YAgS2 (C2)

The starting structure is a calculated one from the Alexandria database (agm003139477).

Method
r2SCAN: meta-GGA DFT (VASP), gave the structure
HSE06: hybrid DFT (VASP), at the r2SCAN geometry

Computing times, on virtual CPUs of a shared Intel Xeon server
Method | k-points | One run
r2SCAN (VASP) | 9×9×5 | not given
rSCAN (GPAW) | 9×9×5 | 4.4 min on 2 CPUs
r2SCANh (VASP) | 5×5×3 | not given
HSE06 (VASP) | 5×5×3 | not given
One run is the wall time to compute the 4-atom cell from scratch, at fixed geometry with those k-points, plus any analysis of its bands, orbitals and charges, which differs between methods.

The formation energy's elemental references include the S8 molecule. A mobility here is the drift mobility that phonons alone allow, with no impurities, defects or alloy disorder; a Hall mobility can be 0.6 to 2 times that. It is from the Boltzmann equation at the r2SCAN geometry, with bands fitted to a separate HSE06 run and spin–orbit coupling added. The phonons and couplings are PBEsol's, as the program for them takes no meta-GGA. The phonons are adjusted to match the speeds of sound and zone-centre vibrations of r2SCAN (VASP), and PBEsol's permittivity is lowered by a rule tuned to measured ones. In tests with r2SCAN the mobility was 0.7 to 1.2 times the highest measured one for the purest crystals (Si, Ge, GaAs and InP). Across 33 crystals this ratio was typically 1.3, as it was with PBEsol, and between 0.8 and 5 in four cases out of five. A change of under about 10% can be numerical.

Structure
The crystal is monoclinic (C2). Its primitive cell in extended XYZ format, in Å:
4
Lattice="3.416 -2.0336 -0.0085 3.416 2.0336 -0.0085 -1.1954 0 6.3912" pbc="T T T"
S 3.937 1.007 4.669
S 1.7 1.007 1.706
Y 2.818 -1.01 3.187
Ag 3.416 1.995 -0.008

Properties
Method | Band gap (eV) | Formation energy (eV/atom) | Volume per atom (Å³) | Electron mobility at 300 K (mean over directions), in cm²/(V s)
r2SCAN | 1.61 | −1.566 | 22.19 | 54.2
HSE06 | 2.23 | n/a | n/a | n/a

In r2SCAN the gap is indirect; the valence edge is mainly S p and Ag d; the conduction edge is mainly Y d. PBEsol in the program Quantum ESPRESSO disagrees on the band gap, giving 0.97 eV.

Stability
At 0 K, r2SCAN finds no imaginary vibration at the zone centre.